Relaxed structures: InGa3Se3S

One point defect at a time was put into InGa3Se3S: Ga vacancy (site 1 of 3); S-on-In antisite; Se-on-In antisite. The perfect cell has 32 atoms. Its lattice was held, and the atoms relaxed.

InGa3Se3S (P3m1), relaxed in PBE+D3(BJ) (GPAW):
{"group": "P3m1", "cell": {"a": 3.798, "c": 16.033}, "sites": [["Ga", "1b", "1/3", "2/3", 0.1685], ["Ga", "1c", "2/3", "1/3", 0.6724], ["Ga", "1c", "2/3", "1/3", 0.8253], ["In", "1b", "1/3", "2/3", 0.3319], ["S", "1c", "2/3", "1/3", 0.4087], ["Se", "1b", "1/3", "2/3", 0.5994], ["Se", "1b", "1/3", "2/3", 0.8989], ["Se", "1c", "2/3", "1/3", 0.095]]}

A neutral Ga vacancy (site 1 of 3) in InGa3Se3S (P3m1), 32-atom cell, relaxed in PBE+D3(BJ) (GPAW):
{"group": "P3m1", "cell": {"a": 7.595, "c": 16.033}, "sites": [["Ga", "1c", "2/3", "1/3", 0.6746], ["Ga", "1c", "2/3", "1/3", 0.8285], ["Ga", "3d", 0.1661, 0.3321, 0.6748], ["Ga", "3d", 0.1662, 0.3324, 0.8286], ["Ga", "3d", 0.5028, 0.0057, 0.1699], ["In", "1a", 0, 0, 0.2625], ["In", "3d", 0.505, 0.0099, 0.3338], ["S", "1c", "2/3", "1/3", 0.4177], ["S", "3d", 0.1468, 0.2936, 0.3823], ["Se", "1a", 0, 0, 0.6004], ["Se", "1a", 0, 0, 0.9031], ["Se", "1c", "2/3", "1/3", 0.0925], ["Se", "3d", 0.0004, 0.5002, 0.9021], ["Se", "3d", 0.0007, 0.5003, 0.6015], ["Se", "3d", 0.1502, 0.3003, 0.1242]]}

A neutral S-on-In antisite in InGa3Se3S (P3m1), 32-atom cell, relaxed in PBE+D3(BJ) (GPAW):
32
Lattice="7.5952 0 0 -3.7976 6.5776 0 0 0 16.0333" pbc="T T T"
Se 5.409 0.876 1.496
Se -0.126 4.29 1.545
Se 1.761 0.977 1.606
Se 3.791 4.285 1.598
Ga -0.283 2.009 2.479
Ga 1.825 5.282 2.728
Ga 3.648 2.113 2.819
Ga -1.951 5.388 2.905
S -0.494 2.596 4.681
In 1.949 5.359 5.333
In 3.708 2.146 5.456
In -1.773 5.604 5.556
S 6.081 1.314 5.975
S 3.887 4.381 6.59
S 1.819 1.234 6.674
S 0.181 4.958 6.921
Se 0.027 2.204 9.612
Se 3.833 2.189 9.629
Se -1.87 5.489 9.637
Se 1.957 5.483 9.668
Ga 1.921 1.107 10.784
Ga 5.738 1.11 10.805
Ga 0.032 4.389 10.789
Ga 3.851 4.376 10.813
Ga 1.922 1.091 13.249
Ga 5.719 1.092 13.267
Ga 0.022 4.379 13.253
Ga 3.837 4.366 13.268
Se 0.026 2.187 14.436
Se 3.816 2.177 14.446
Se -1.869 5.481 14.439
Se 1.93 5.467 14.425

A neutral Se-on-In antisite in InGa3Se3S (P3m1), 32-atom cell, spin-polarized, relaxed in PBE+D3(BJ) (GPAW):
32
Lattice="7.5952 0 0 -3.7976 6.5776 0 0 0 16.0333" pbc="T T T"
Se 5.522 0.907 1.519
Se 1.831 0.988 1.549
Se -0.077 4.284 1.519
Se 3.798 4.296 1.526
Ga -0.164 2.029 2.514
Ga 1.864 5.287 2.718
Ga 3.708 2.132 2.752
Ga -1.937 5.387 2.804
Se -0.27 2.59 4.902
In 1.932 5.361 5.325
In 3.733 2.181 5.361
In -1.822 5.543 5.423
S 5.987 1.242 6.122
S 1.764 1.24 6.512
S 3.868 4.369 6.582
S 0.114 5.271 6.937
Se 0.014 2.177 9.601
Se 3.824 2.151 9.608
Se -1.892 5.452 9.641
Se 1.954 5.449 9.661
Ga 1.91 1.079 10.779
Ga 5.726 1.078 10.796
Ga 3.834 4.329 10.818
Ga 0.024 4.36 10.784
Ga 1.912 1.066 13.237
Ga 5.71 1.063 13.25
Ga 0.015 4.349 13.238
Ga 3.824 4.327 13.264
Se 3.808 2.139 14.446
Se 0.015 2.158 14.427
Se 1.918 5.44 14.417
Se -1.878 5.451 14.423
